Relaxed structures: AlGe19Si4

A second Al atom was put on Ge sites at different distances from the first, in Al-doped Ge5Si. All runs used one cell of 24 atoms, in which the atoms and the lattice relaxed.

AlGe19Si4 (P1), relaxed in r2SCAN (VASP):
24
Lattice="-2.3096 -3.9897 6.5212 2.2996 -3.9531 -6.5024 10.3841 1.9986 -0.0009" pbc="T T T"
Ge 2.305 -3.976 -5.266
Si 8.095 -1.953 -4.455
Ge 4.599 -3.929 -4.44
Ge 8.078 -1.975 -2.053
Ge 1.174 -5.958 -2.031
Si 4.595 -3.985 -2.046
Ge 1.175 -1.986 -2.023
Ge 3.479 -5.944 -1.219
Ge 6.866 -3.953 -1.226
Ge 3.501 -1.976 -1.223
Ge 10.377 -1.972 -1.2
Ge 6.871 0.011 -1.236
Al 3.513 -5.966 1.238
Ge 6.894 -3.968 1.249
Ge 6.878 0.005 1.234
Ge 0.033 -3.968 1.252
Ge 3.477 -1.984 1.257
Ge 9.215 -3.95 2.042
Si 5.754 -1.979 2.041
Ge 9.183 -0.002 2.022
Ge 2.318 -3.981 2.077
Si 2.295 -3.967 4.472
Ge 5.75 -1.992 4.453
Ge 8.063 -1.984 5.298

AlGe19Si4 (P1), relaxed in PBEsol (GPAW):
24
Lattice="-2.3155 -3.9992 6.5364 2.3043 -3.9596 -6.5161 10.4058 2.0043 -0.0021" pbc="T T T"
Ge 2.309 -3.985 -5.279
Ge 4.609 -3.935 -4.453
Si 8.112 -1.953 -4.463
Si 4.604 -3.992 -2.052
Ge 8.095 -1.978 -2.055
Ge 1.175 -5.969 -2.037
Ge 1.178 -1.99 -2.028
Ge 3.483 -5.954 -1.219
Ge 6.879 -3.959 -1.228
Ge 3.509 -1.979 -1.225
Ge 10.399 -1.974 -1.201
Ge 6.885 0.012 -1.24
Al 3.524 -5.977 1.244
Ge 6.889 0.006 1.234
Ge 0.034 -3.976 1.257
Ge 6.909 -3.974 1.251
Ge 3.483 -1.988 1.258
Ge 9.235 -3.957 2.046
Si 5.764 -1.983 2.046
Ge 9.198 -0.002 2.024
Ge 2.323 -3.989 2.082
Si 2.297 -3.974 4.483
Ge 5.761 -1.996 4.464
Ge 8.079 -1.987 5.308

AlGe9Si2 (P1), close pair, relaxed in r2SCAN (VASP):
24
Lattice="-2.2953 -3.9351 6.5161 2.2966 -3.9923 -6.5502 10.4267 1.9798 0.0423" pbc="T T T"
Ge 2.279 -3.987 -5.349
Al 4.551 -4.03 -4.449
Si 8.146 -2.004 -4.447
Ge 1.169 -5.953 -2.099
Si 4.648 -3.965 -2.009
Ge 1.182 -1.988 -2.043
Ge 8.117 -1.993 -2.039
Ge 3.484 -5.964 -1.273
Ge 6.912 -3.972 -1.202
Ge 3.514 -1.989 -1.223
Ge 10.427 -1.992 -1.182
Ge 6.892 -0.008 -1.225
Al 3.59 -5.899 1.201
Ge 0.026 -3.94 1.228
Ge 3.529 -1.972 1.236
Ge 6.904 -0.008 1.249
Ge 6.96 -3.959 1.27
Si 5.786 -1.992 2.042
Ge 9.219 0.011 2.04
Ge 2.325 -3.96 2.074
Ge 9.275 -3.95 2.06
Si 2.323 -3.937 4.472
Ge 5.785 -1.961 4.455
Ge 8.093 -1.96 5.313

AlGe9Si2 (P1), close pair, relaxed in PBEsol (GPAW):
24
Lattice="-2.2989 -3.9381 6.5289 2.3008 -4 -6.5656 10.4465 1.9817 0.0438" pbc="T T T"
Ge 2.284 -3.993 -5.364
Al 4.561 -4.029 -4.455
Si 8.162 -2.011 -4.454
Ge 1.169 -5.961 -2.108
Si 4.657 -3.97 -2.012
Ge 1.186 -1.991 -2.048
Ge 8.133 -1.996 -2.04
Ge 3.488 -5.972 -1.279
Ge 6.926 -3.979 -1.203
Ge 3.519 -1.991 -1.224
Ge 10.446 -1.997 -1.182
Ge 6.904 -0.01 -1.228
Al 3.601 -5.914 1.202
Ge 0.03 -3.944 1.231
Ge 3.533 -1.971 1.239
Ge 6.916 -0.009 1.249
Ge 6.975 -3.966 1.271
Si 5.795 -1.996 2.045
Ge 9.235 0.011 2.043
Ge 2.333 -3.967 2.074
Ge 9.294 -3.956 2.066
Si 2.328 -3.94 4.479
Ge 5.795 -1.962 4.462
Ge 8.107 -1.962 5.322

AlGe9Si2 (P1), middle pair, relaxed in r2SCAN (VASP):
24
Lattice="-2.2956 -3.9717 6.5367 2.2939 -3.9766 -6.5404 10.3917 1.9893 0.024" pbc="T T T"
Ge 2.322 -3.991 -5.3
Ge 4.623 -3.971 -4.459
Si 8.095 -1.948 -4.434
Ge 1.199 -5.957 -2.064
Si 4.612 -3.997 -2.054
Ge 8.074 -1.961 -2.051
Ge 1.175 -1.988 -2.045
Ge 3.5 -5.975 -1.23
Ge 6.886 -3.972 -1.226
Ge 3.507 -1.993 -1.234
Ge 10.381 -1.99 -1.191
Ge 6.854 0.001 -1.213
Al 3.544 -5.963 1.232
Ge 0.02 -3.941 1.243
Al 6.871 0.018 1.25
Ge 6.897 -3.965 1.26
Ge 3.488 -2.012 1.256
Ge 2.301 -4.009 2.071
Ge 9.235 -3.961 2.054
Si 5.751 -2 2.062
Ge 9.183 0.01 2.056
Si 2.322 -3.963 4.461
Ge 5.761 -2.004 4.469
Ge 8.081 -1.978 5.329

AlGe9Si2 (P1), middle pair, relaxed in PBEsol (GPAW):
24
Lattice="-2.3003 -3.9741 6.5471 2.2946 -3.9826 -6.5544 10.4149 1.9965 0.0284" pbc="T T T"
Ge 2.322 -3.998 -5.311
Ge 4.628 -3.971 -4.472
Si 8.113 -1.945 -4.435
Ge 1.2 -5.964 -2.072
Si 4.619 -3.998 -2.061
Ge 1.176 -1.99 -2.05
Ge 8.092 -1.96 -2.046
Ge 3.503 -5.981 -1.234
Ge 6.896 -3.974 -1.228
Ge 3.511 -1.992 -1.235
Ge 10.403 -1.989 -1.188
Ge 6.866 0.004 -1.211
Al 3.562 -5.969 1.232
Ge 0.021 -3.945 1.245
Ge 6.914 -3.964 1.262
Ge 3.492 -2.012 1.257
Al 6.878 0.022 1.259
Ge 2.307 -4.015 2.07
Ge 9.253 -3.959 2.059
Si 5.76 -1.998 2.066
Ge 9.196 0.014 2.061
Si 2.327 -3.965 4.466
Ge 5.774 -2.001 4.48
Ge 8.096 -1.972 5.341

AlGe9Si2 (P-1), far pair, relaxed in r2SCAN (VASP):
{"group": "P-1", "cell": {"a": 7.933, "b": 7.983, "c": 10.596, "alpha": 67.98, "beta": 79.27, "gamma": 60.22}, "sites": [["Al", "2i", 0.2491, 0.811, 0.3823], ["Ge", "2i", 0.082, 0.811, 0.0431], ["Ge", "2i", 0.082, 0.1882, 0.2942], ["Ge", "2i", 0.0833, 0.3129, 0.0465], ["Ge", "2i", 0.0871, 0.6822, 0.2928], ["Ge", "2i", 0.2494, 0.1917, 0.6213], ["Ge", "2i", 0.4151, 0.1878, 0.956], ["Ge", "2i", 0.4164, 0.3177, 0.7082], ["Ge", "2i", 0.4178, 0.6882, 0.957], ["Ge", "2i", 0.418, 0.8109, 0.7059], ["Si", "2i", 0.2472, 0.3145, 0.3742], ["Si", "2i", 0.2491, 0.6828, 0.6302]]}

AlGe9Si2 (P-1), far pair, relaxed in PBEsol (GPAW):
{"group": "P-1", "cell": {"a": 7.944, "b": 7.997, "c": 10.617, "alpha": 68.02, "beta": 79.28, "gamma": 60.24}, "sites": [["Al", "2i", 0.249, 0.8109, 0.3832], ["Ge", "2i", 0.0819, 0.8111, 0.0431], ["Ge", "2i", 0.0821, 0.1881, 0.2942], ["Ge", "2i", 0.0833, 0.313, 0.0466], ["Ge", "2i", 0.0871, 0.6826, 0.2928], ["Ge", "2i", 0.2494, 0.1917, 0.6212], ["Ge", "2i", 0.4151, 0.1876, 0.9559], ["Ge", "2i", 0.417, 0.3171, 0.7082], ["Ge", "2i", 0.4179, 0.6882, 0.957], ["Ge", "2i", 0.418, 0.8112, 0.706], ["Si", "2i", 0.2473, 0.3146, 0.3742], ["Si", "2i", 0.2494, 0.6824, 0.6305]]}
